Relaxed structures: PdF4

In a sheet of PdF4, one Pd atom in 4 was replaced by Co or Pt. All runs used one cell of 20 atoms, in which the atoms and the in-plane lattice relaxed.

A sheet of PdF4, relaxed in r2SCAN:
20
Lattice="5.3932 4.6615 0 -5.3932 4.6615 0 0 0 16.0444" pbc="T T F"
F 0 1.107 6.505
F 0 5.769 6.505
F -2.697 5.885 6.505
F 2.697 5.885 6.505
F -4.045 3.496 7.19
F -1.348 3.496 7.19
F 1.348 3.496 7.19
F 4.045 3.496 7.19
Pd 0 0 8.022
Pd -2.697 2.331 8.022
Pd 2.697 2.331 8.022
Pd 0 4.661 8.022
F -1.348 1.165 8.855
F 1.348 1.165 8.855
F -1.348 5.827 8.855
F 1.348 5.827 8.855
F -2.697 3.438 9.539
F 2.697 3.438 9.539
F 0 3.554 9.539
F 0 8.216 9.539

A sheet of PdF4, relaxed in PBEsol:
20
Lattice="5.4003 4.7244 0 -5.4003 4.7244 0 0 0 16.0444" pbc="T T F"
F 0 1.065 6.48
F 0 5.79 6.48
F -2.7 6.021 6.48
F 2.7 6.021 6.48
F -4.05 3.543 7.201
F -1.35 3.543 7.201
F 1.35 3.543 7.201
F 4.05 3.543 7.201
Pd 0 0 8.022
Pd -2.7 2.362 8.022
Pd 2.7 2.362 8.022
Pd 0 4.724 8.022
F -1.35 1.181 8.843
F 1.35 1.181 8.843
F -1.35 5.905 8.843
F 1.35 5.905 8.843
F -2.7 3.428 9.564
F 2.7 3.428 9.564
F 0 3.659 9.564
F 0 8.383 9.564

A sheet of PdF4, relaxed in r2SCAN+rVV10:
20
Lattice="5.3639 4.6216 0 -5.3639 4.6216 0 0 0 16.0444" pbc="T T F"
F 0 1.13 6.523
F -2.682 5.802 6.523
F 0 5.752 6.523
F 2.682 5.802 6.523
F -4.023 3.466 7.175
F -1.341 3.466 7.175
F 1.341 3.466 7.175
F 4.023 3.466 7.175
Pd 0 0 8.022
Pd -2.682 2.311 8.022
Pd 2.682 2.311 8.022
Pd 0 4.622 8.022
F -1.341 1.155 8.87
F 1.341 1.155 8.87
F -1.341 5.777 8.87
F 1.341 5.777 8.87
F -2.682 3.441 9.521
F 2.682 3.441 9.521
F 0 3.492 9.521
F 0 8.113 9.521

A sheet of PdF4, relaxed in HISS:
20
Lattice="5.3744 4.5856 0 -5.3744 4.5856 0 0 0 16.0444" pbc="T T F"
F 0 1.054 6.498
F 0 5.64 6.498
F -2.687 5.824 6.498
F 2.687 5.824 6.498
F -4.031 3.439 7.246
F -1.344 3.439 7.246
F 1.344 3.439 7.246
F 4.031 3.439 7.246
Pd 0 0 8.022
Pd -2.687 2.293 8.022
Pd 2.687 2.293 8.022
Pd 0 4.586 8.022
F -1.344 1.146 8.799
F 1.344 1.146 8.799
F -1.344 5.732 8.799
F 1.344 5.732 8.799
F -2.687 3.347 9.546
F 2.687 3.347 9.546
F 0 3.531 9.546
F 0 8.117 9.546

A sheet of PdF4, relaxed in HSE06:
20
Lattice="5.3904 4.6094 0 -5.3904 4.6094 0 0 0 16.0444" pbc="T T F"
F 0 1.06 6.485
F 0 5.669 6.485
F -2.695 5.854 6.485
F 2.695 5.854 6.485
F -4.043 3.457 7.226
F -1.348 3.457 7.226
F 1.348 3.457 7.226
F 4.043 3.457 7.226
Pd 0 0 8.022
Pd -2.695 2.305 8.022
Pd 2.695 2.305 8.022
Pd 0 4.609 8.022
F -1.348 1.152 8.819
F 1.348 1.152 8.819
F -1.348 5.762 8.819
F 1.348 5.762 8.819
F -2.695 3.365 9.559
F 2.695 3.365 9.559
F 0 3.549 9.559
F 0 8.159 9.559

Co substituting for Pd in a sheet of PdF4, 1 in 4, spin-polarized, relaxed in r2SCAN:
20
Lattice="5.4044 4.648 0 -5.4044 4.648 0 0 0 16.0444" pbc="T T F"
F 2.702 5.949 6.449
F -0.004 1.119 6.514
F 0.004 5.767 6.514
F -2.702 6.08 6.59
F -4.032 3.527 7.195
F -1.372 3.527 7.195
F 1.353 3.527 7.228
F 4.051 3.527 7.228
Pd 0 0 8.022
Pd -2.702 2.324 8.022
Co 2.702 2.324 8.022
Pd 0 4.648 8.022
F -4.051 5.769 8.817
F -1.353 5.769 8.817
F 1.372 5.769 8.849
F 4.032 5.769 8.849
F 2.702 3.216 9.454
F -0.004 3.529 9.53
F 0.004 8.176 9.53
F -2.702 3.347 9.595

Co substituting for Pd in a sheet of PdF4, 1 in 4, spin-polarized, relaxed in PBEsol (doubtful):
20
Lattice="5.3863 4.7017 0 -5.3863 4.7017 0 0 0 16.0444" pbc="T T F"
F 2.693 6.045 6.445
F -0.007 1.077 6.485
F 0.007 5.779 6.485
F -2.693 6.2 6.574
F -4.034 3.559 7.193
F -1.352 3.559 7.193
F 1.369 3.561 7.254
F 4.017 3.561 7.254
Pd 0 0 8.022
Pd -2.693 2.351 8.022
Co 2.693 2.351 8.022
Pd 0 4.702 8.022
F -4.017 5.842 8.79
F -1.369 5.842 8.79
F 1.352 5.844 8.851
F 4.034 5.844 8.851
F 2.693 3.204 9.47
F -2.693 3.359 9.6
F -0.007 3.624 9.559
F 0.007 8.326 9.559

Co substituting for Pd in a sheet of PdF4, 1 in 4, spin-polarized, relaxed in r2SCAN+rVV10:
20
Lattice="5.3786 4.6002 0 -5.3786 4.6002 0 0 0 16.0444" pbc="T T F"
F -0.001 1.144 6.534
F 0.001 5.744 6.534
F 2.689 5.858 6.461
F -2.689 5.984 6.607
F -4.008 3.494 7.181
F -1.37 3.494 7.181
F 1.349 3.492 7.21
F 4.03 3.492 7.21
Pd 0 0 8.022
Pd -2.689 2.3 8.022
Co 2.689 2.3 8.022
Pd 0 4.6 8.022
F -4.03 5.708 8.834
F -1.349 5.708 8.834
F 1.37 5.707 8.863
F 4.008 5.707 8.863
F 2.689 3.216 9.437
F -0.001 3.456 9.511
F 0.001 8.056 9.511
F -2.689 3.342 9.583

Co substituting for Pd in a sheet of PdF4, 1 in 4, spin-polarized, relaxed in HISS:
20
Lattice="5.3766 4.656 0 -5.3766 4.656 0 0 0 16.0444" pbc="T T F"
F 0.062 1.009 6.465
F -0.062 5.665 6.465
F 2.688 5.986 6.46
F -2.688 6.187 6.594
F -4.026 3.495 7.268
F -1.35 3.495 7.268
F 1.353 3.525 7.301
F 4.024 3.525 7.301
Pd 0 0 8.022
Pd -2.688 2.328 8.022
Co 2.688 2.328 8.022
Pd 0 4.656 8.022
F -4.024 5.787 8.744
F -1.353 5.787 8.744
F 1.35 5.817 8.776
F 4.026 5.817 8.776
F 2.688 3.125 9.45
F -2.688 3.326 9.584
F 0.062 3.647 9.579
F -0.062 8.303 9.579

Co substituting for Pd in a sheet of PdF4, 1 in 4, spin-polarized, relaxed in HSE06:
20
Lattice="5.3943 4.6739 0 -5.3943 4.6739 0 0 0 16.0444" pbc="T T F"
F 2.697 6.012 6.444
F 0.071 1.021 6.457
F -0.071 5.694 6.457
F -2.697 6.206 6.582
F -4.037 3.512 7.248
F -1.358 3.512 7.248
F 1.353 3.539 7.277
F 4.042 3.539 7.277
Pd 0 0 8.022
Pd -2.697 2.337 8.022
Co 2.697 2.337 8.022
Pd 0 4.674 8.022
F -4.042 5.809 8.767
F -1.353 5.809 8.767
F 1.358 5.836 8.796
F 4.037 5.836 8.796
F 2.697 3.142 9.462
F -2.697 3.336 9.6
F 0.071 3.653 9.588
F -0.071 8.327 9.588

Pt substituting for Pd in a sheet of PdF4, 1 in 4, relaxed in r2SCAN:
20
Lattice="5.3994 4.6704 0 -5.3994 4.6704 0 0 0 16.0444" pbc="T T F"
F 0.02 1.085 6.484
F -0.02 5.755 6.484
F -2.7 5.801 6.563
F 2.7 5.825 6.562
F -1.333 3.466 7.186
F 1.349 3.454 7.167
F -1.349 8.124 7.167
F 1.333 8.137 7.186
Pd 0 0 8.022
Pd -2.7 2.335 8.022
Pt 2.7 2.335 8.022
Pd 0 4.67 8.022
F -1.333 1.204 8.858
F 1.349 1.216 8.878
F -1.349 5.887 8.878
F 1.333 5.874 8.858
F -2.7 3.516 9.483
F 2.7 3.54 9.482
F 0.02 3.585 9.56
F -0.02 8.256 9.56

Pt substituting for Pd in a sheet of PdF4, 1 in 4, relaxed in PBEsol:
20
Lattice="5.4135 4.7364 0 -5.4135 4.7364 0 0 0 16.0444" pbc="T T F"
F 0.006 1.037 6.458
F -0.006 5.773 6.458
F -2.707 5.929 6.544
F 2.707 5.978 6.524
F -1.341 3.519 7.2
F 1.359 3.491 7.174
F -1.359 8.227 7.174
F 1.341 8.256 7.2
Pd 0 0 8.022
Pd -2.707 2.368 8.022
Pt 2.707 2.368 8.022
Pd 0 4.736 8.022
F -1.341 1.217 8.845
F 1.341 5.953 8.845
F 1.359 1.246 8.871
F -1.359 5.982 8.871
F -2.707 3.495 9.52
F 2.707 3.544 9.501
F 0.006 3.7 9.586
F -0.006 8.436 9.586

Pt substituting for Pd in a sheet of PdF4, 1 in 4, relaxed in r2SCAN+rVV10:
20
Lattice="5.3662 4.6339 0 -5.3662 4.6339 0 0 0 16.0444" pbc="T T F"
F 0.02 1.102 6.497
F -0.02 5.736 6.497
F -2.683 5.719 6.586
F 2.683 5.739 6.588
F -1.32 3.433 7.171
F 1.336 3.424 7.152
F -1.336 8.058 7.152
F 1.32 8.067 7.171
Pd 0 0 8.022
Pd -2.683 2.317 8.022
Pt 2.683 2.317 8.022
Pd 0 4.634 8.022
F -1.32 1.201 8.874
F 1.336 1.21 8.892
F -1.336 5.844 8.892
F 1.32 5.835 8.874
F -2.683 3.528 9.456
F 0.02 3.532 9.548
F 2.683 3.548 9.458
F -0.02 8.166 9.548

Pt substituting for Pd in a sheet of PdF4, 1 in 4, relaxed in HISS:
20
Lattice="5.3845 4.5997 0 -5.3845 4.5997 0 0 0 16.0444" pbc="T T F"
F 0.008 1.07 6.509
F -0.008 5.67 6.509
F -2.692 5.778 6.505
F 2.692 5.841 6.501
F 1.338 3.452 7.225
F -1.338 8.052 7.225
F -1.345 3.447 7.25
F 1.345 8.047 7.25
Pd 0 0 8.022
Pd -2.692 2.3 8.022
Pt 2.692 2.3 8.022
Pd 0 4.6 8.022
F 1.338 1.148 8.819
F -1.345 1.153 8.794
F -1.338 5.747 8.819
F 1.345 5.752 8.794
F -2.692 3.358 9.544
F 2.692 3.421 9.539
F 0.008 3.53 9.535
F -0.008 8.129 9.535

Pt substituting for Pd in a sheet of PdF4, 1 in 4, relaxed in HSE06:
20
Lattice="5.4017 4.6277 0 -5.4017 4.6277 0 0 0 16.0444" pbc="T T F"
F 0.009 1.06 6.484
F -0.009 5.688 6.484
F -2.701 5.803 6.509
F 2.701 5.863 6.498
F -1.344 3.459 7.231
F 1.343 3.459 7.209
F -1.343 8.087 7.209
F 1.344 8.087 7.231
Pd 0 0 8.022
Pd -2.701 2.314 8.022
Pt 2.701 2.314 8.022
Pd 0 4.628 8.022
F -1.344 1.168 8.814
F 1.343 1.168 8.835
F -1.343 5.796 8.835
F 1.344 5.796 8.814
F -2.701 3.393 9.546
F 2.701 3.453 9.536
F 0.009 3.568 9.56
F -0.009 8.196 9.56
